Relaxed structures: CdSn5S6

In CdSn5S6, one Sn atom in 10 (site 3 of 5) was replaced by Al, Ga or In. All runs used one cell of 24 atoms, in which the atoms and the lattice relaxed.

Al substituting for Sn (site 3 of 5) in CdSn5S6 (Pm), 1 in 10, relaxed in rVV10:
24
Lattice="-0.8261 5.9988 4.0392 -0.8261 5.9988 -4.0392 -11.3995 -6.0738 0" pbc="T T T"
S -8.412 1.878 -2.197
S -4.592 1.3 -2.092
Cd -9.347 4.405 -2.052
Sn -5.46 4.571 -2.052
Sn -1.227 4.257 -2
S -1.166 6.914 -1.977
Sn -9.935 -4.727 0
S -10.488 -1.946 0
S -2.638 -1.257 0
S -6.913 -0.797 0
Sn -10.76 1.299 0
Sn -2.72 1.451 0
Sn -6.688 1.796 0
S -11.269 4.058 0
S -3.454 4.697 0
S -7.735 5.127 0
Al -7.891 7.397 0
Sn -3.497 7.415 0
Sn -1.227 4.257 2
S -1.166 6.914 1.977
S -4.592 1.3 2.092
Cd -9.347 4.405 2.052
Sn -5.46 4.571 2.052
S -8.412 1.878 2.197

Ga substituting for Sn (site 3 of 5) in CdSn5S6 (Pm), 1 in 10, relaxed in rVV10:
24
Lattice="-0.8482 5.8878 4.0429 -0.8482 5.8878 -4.0429 -11.4931 -5.9332 0" pbc="T T T"
S -4.546 1.246 -2.028
S -8.752 1.72 -2.021
Sn -1.227 4.22 -2.01
Cd -9.411 4.38 -2.01
Sn -5.502 4.446 -2.032
S -1.214 6.839 -1.99
Sn -10.036 -4.591 0
S -10.545 -1.69 0
S -2.632 -1.31 0
S -6.906 -0.891 0
Sn -10.819 1.3 0
Sn -2.724 1.388 0
Sn -6.881 1.728 0
S -11.408 4.151 0
S -3.488 4.568 0
S -7.765 5.026 0
Sn -3.558 7.275 0
Ga -7.87 7.499 0
S -4.546 1.246 2.028
S -8.752 1.72 2.021
Sn -1.227 4.22 2.01
Cd -9.411 4.38 2.01
Sn -5.502 4.446 2.032
S -1.214 6.839 1.99

In substituting for Sn (site 3 of 5) in CdSn5S6 (Pm), 1 in 10, spin-polarized, relaxed in rVV10:
24
Lattice="-0.8691 5.9368 4.0632 -0.8691 5.9368 -4.0632 -11.4869 -5.9416 0" pbc="T T T"
S -4.533 1.267 -2.051
S -8.792 1.815 -1.998
Sn -1.205 4.213 -2.026
Cd -9.429 4.464 -2.026
Sn -5.491 4.509 -2.037
S -1.245 6.838 -2.027
Sn -10.032 -4.578 0
S -10.61 -1.77 0
S -2.668 -1.302 0
S -6.986 -0.808 0
Sn -10.867 1.373 0
Sn -2.692 1.387 0
Sn -6.92 1.81 0
S -11.49 4.152 0
S -3.545 4.623 0
S -7.836 5.065 0
Sn -3.546 7.326 0
In -7.764 7.7 0
S -8.792 1.815 1.998
Sn -1.205 4.213 2.026
Cd -9.429 4.464 2.026
Sn -5.491 4.509 2.037
S -1.245 6.838 2.027
S -4.533 1.267 2.051

In substituting for Sn (site 3 of 5) in CdSn5S6 (Pm), 1 in 10, spin-polarized, relaxed in r2SCAN+rVV10:
24
Lattice="-0.932 5.8616 3.9594 -0.932 5.8616 -3.9594 -11.1341 -5.6931 0" pbc="T T T"
S -4.38 1.299 -1.993
S -8.553 2.022 -1.953
Sn -1.299 4.027 -1.975
Sn -5.501 4.532 -2.005
Cd -9.304 4.578 -1.972
S -1.261 6.607 -1.978
Sn -9.702 -4.416 0
S -10.368 -1.76 0
S -2.63 -1.206 0
S -6.855 -0.527 0
Sn -2.586 1.401 0
Sn -10.611 1.464 0
Sn -6.755 2.024 0
S -11.312 4.101 0
S -3.587 4.623 0
S -7.762 5.273 0
Sn -3.505 7.235 0
In -7.644 7.851 0
S -4.38 1.299 1.993
S -8.553 2.022 1.953
Sn -1.299 4.027 1.975
Sn -5.501 4.532 2.005
Cd -9.304 4.578 1.972
S -1.261 6.607 1.978
